MnNiAlSi (F-43m)

MnNiAlSi was modelled from MnCoAlSi (F-43m; itself made from Fe2AlSi by substitution) by replacing Co by Ni.

The geometry is from PBE (420 eV cutoff) under symmetry constraints. Single-point runs followed with r2SCAN. Values from the machine-learned potential MACE-MPA-0 follow a separate relaxation.

Computing times, on virtual CPUs of a shared Intel Xeon (Granite Rapids) server
Method | k-points | One run
PBE | 11×11×11 | 42 s on 1 CPU
r2SCAN | 11×11×11 | 3.6 min on 1 CPU
MACE-MPA-0 | n/a | under 1 s on 1 CPU
One run is the wall time to compute the 4-atom cell from scratch, at fixed geometry with those k-points, plus any analysis of its bands, orbitals and charges, which differs between methods.

The density of states is a broadened average over interpolated bands, and can be 20% or more from the value at the Fermi level itself. The formation energy's elemental references include antiferromagnetic fcc Mn. The Fermi velocity is from interpolated bands, which at times puts it 10 to 20% too low. The spins were started parallel, and another order may lie lower.

The crystal is cubic (F-43m). Its primitive cell in POSCAR format:
MnNiAlSi
1.0
0 3.4769 2.0074
0 0 4.0148
3.2781 1.159 2.0074
Al Si Mn Ni
1 1 1 1
Direct
0.5 0.5 0.5
0 0 0
0.25 0.25 0.25
0.75 0.75 0.75

Property | Method and value
Formation energy (eV/atom) | PBE gives −0.386, MACE-MPA-0 gives −0.369
Spin moment per atom (μB) | PBE gives 0.05, r2SCAN gives 0.06
Volume per atom (Å³) | PBE gives 11.44, MACE-MPA-0 gives 11.44
Bulk modulus (GPa) | PBE gives 190, MACE-MPA-0 gives 143
Density of states at E_F (states/eV per atom) | PBE gives 0.55, r2SCAN gives 0.46
Shear modulus (GPa) | PBE gives 87, MACE-MPA-0 gives 62
Debye temperature from elasticity (K) | PBE gives 557, MACE-MPA-0 gives 471
Highest phonon at Γ (cm⁻¹) | PBE gives 348, MACE-MPA-0 gives 311
Mean Fermi velocity (10⁵ m/s) | PBE gives 2.6, r2SCAN gives 2.9

It has no band gap in PBE, and the states at the Fermi level are mainly Mn d.

At 0 K, PBE finds no imaginary vibration at the zone centre.